Tetragonal Ti2MoGe2 from first principles

The starting structure is a calculated one from the Open Quantum Materials Database.

We optimised the atoms and lattice with plane-wave r2SCAN in our DFT code, keeping the symmetry. We then ran the hybrid HSE06 (our DFT code) on the result. For comparison we relaxed it with PBEsol (our DFT code) and the machine-learned potential SevenNet-0.

Computing times, on virtual CPUs of a shared AMD EPYC server
Method | k-points | One run
r2SCAN (our DFT code) | 5×5×9 | 44 s on 1 CPU
r2SCAN (VASP) | 5×5×9 | not given
PBEsol (our DFT code) | 5×5×9 | 23 s on 1 CPU
r2SCAN+SOC (our DFT code) | 5×5×9 | 54 s on 2 CPUs
HSE06 (our DFT code) | 5×5×9 | 1.8 min on 6 CPUs
HSE12 (our DFT code) | 5×5×9 | 68 s on 6 CPUs
SevenNet-0 | n/a | under 1 s on 1 CPU
One run is the wall time to compute the 10-atom cell from scratch, at fixed geometry with those k-points, plus any analysis of its bands, orbitals and charges, which differs between methods.

HSE06 tends to make a metal's bands too wide and its moments too large, so a GGA is often nearer to measurement. The density of states is a broadened average over interpolated bands, and can be 20% or more from the value at the Fermi level itself.

Formation energy (eV/atom): r2SCAN gives −0.600, PBEsol gives −0.625, SevenNet-0 gives −0.658
Volume per atom (Å³): r2SCAN gives 15.56, PBEsol gives 15.24, SevenNet-0 gives 15.88
Bulk modulus (GPa): PBEsol gives 172, SevenNet-0 gives 150
Density of states at E_F (states/eV per atom): r2SCAN gives 0.36, HSE06 gives 0.27, PBEsol gives 0.39
Shear modulus (GPa): PBEsol gives 91, SevenNet-0 gives 45
Debye temperature from elasticity (K): PBEsol gives 471, SevenNet-0 gives 336
Highest phonon at Γ (cm⁻¹): PBEsol gives 341, SevenNet-0 gives 269

It has no band gap in r2SCAN, and the states at the Fermi level are mainly Ti d and Mo d. It has none in HSE06 or HSE12 either.

At 0 K, PBEsol finds no imaginary vibration at the zone centre.

Tetragonal, P4/mbm (No. 127), with a = 6.638 Å, c = 3.532 Å
Ti 4g (0.329, 0.171, 0)
Ge 4h (0.133, 0.367, 1/2)
Mo 2b (0, 0, 1/2)